Relaxed structures: Mn2CoNi

In Mn2CoNi, one Mn atom in 16 (site 1 of 2) was replaced by Fe or Zn. All runs used one cell of 32 atoms, in which the atoms and the lattice relaxed.

Fe substituting for Mn (site 1 of 2) in Mn2CoNi (I-4m2), 1 in 16, spin-polarized, relaxed in PBEsol (doubtful):
{"group": "P-4m2", "cell": {"a": 6.958, "c": 7.074}, "sites": [["Co", "1c", 0.5, 0.5, 0.5], ["Co", "1d", 0, 0, 0.5], ["Co", "2g", 0, 0.5, 0.4999], ["Co", "4h", 0.2484, 0.2484, 0], ["Fe", "1a", 0, 0, 0], ["Mn", "1b", 0.5, 0.5, 0], ["Mn", "2g", 0, 0.5, 0.0005], ["Mn", "4i", 0.2501, 0.2501, 0.5], ["Mn", "4j", 0, 0.2502, 0.7492], ["Mn", "4k", 0.2498, 0.5, 0.2498], ["Ni", "4j", 0, 0.2485, 0.2496], ["Ni", "4k", 0.2499, 0.5, 0.7503]]}

Fe substituting for Mn (site 1 of 2) in Mn2CoNi (I-4m2), 1 in 16, spin-polarized, relaxed in r2SCAN (doubtful):
{"group": "P-4m2", "cell": {"a": 6.975, "c": 8.123}, "sites": [["Co", "1c", 0.5, 0.5, 0.5], ["Co", "1d", 0, 0, 0.5], ["Co", "2g", 0, 0.5, 0.5], ["Co", "4h", 0.2453, 0.2453, 0], ["Fe", "1a", 0, 0, 0], ["Mn", "1b", 0.5, 0.5, 0], ["Mn", "2g", 0, 0.5, 0.0009], ["Mn", "4i", 0.2494, 0.2494, 0.5], ["Mn", "4j", 0, 0.2327, 0.7509], ["Mn", "4k", 0.2646, 0.5, 0.2498], ["Ni", "4j", 0, 0.2646, 0.2508], ["Ni", "4k", 0.2328, 0.5, 0.7495]]}

Zn substituting for Mn (site 1 of 2) in Mn2CoNi (I-4m2), 1 in 16, spin-polarized, relaxed in PBEsol (doubtful):
{"group": "P-4m2", "cell": {"a": 6.953, "c": 7.054}, "sites": [["Co", "1c", 0.5, 0.5, 0.5], ["Co", "1d", 0, 0, 0.5], ["Co", "2g", 0, 0.5, 0.5007], ["Co", "4h", 0.2516, 0.2516, 0], ["Mn", "1b", 0.5, 0.5, 0], ["Mn", "2g", 0, 0.5, 0.0102], ["Mn", "4i", 0.252, 0.252, 0.5], ["Mn", "4j", 0, 0.256, 0.7476], ["Mn", "4k", 0.2492, 0.5, 0.2502], ["Ni", "4j", 0, 0.2493, 0.2526], ["Ni", "4k", 0.2515, 0.5, 0.7482], ["Zn", "1a", 0, 0, 0]]}

Zn substituting for Mn (site 1 of 2) in Mn2CoNi (I-4m2), 1 in 16, spin-polarized, relaxed in r2SCAN (doubtful):
{"group": "P-4m2", "cell": {"a": 7.06, "c": 7.982}, "sites": [["Co", "1c", 0.5, 0.5, 0.5], ["Co", "1d", 0, 0, 0.5], ["Co", "2g", 0, 0.5, 0.5006], ["Co", "4h", 0.2498, 0.2498, 0], ["Mn", "1b", 0.5, 0.5, 0], ["Mn", "2g", 0, 0.5, 0.9995], ["Mn", "4i", 0.245, 0.245, 0.5], ["Mn", "4j", 0, 0.238, 0.7537], ["Mn", "4k", 0.257, 0.5, 0.2506], ["Ni", "4j", 0, 0.256, 0.2456], ["Ni", "4k", 0.2361, 0.5, 0.7464], ["Zn", "1a", 0, 0, 0]]}
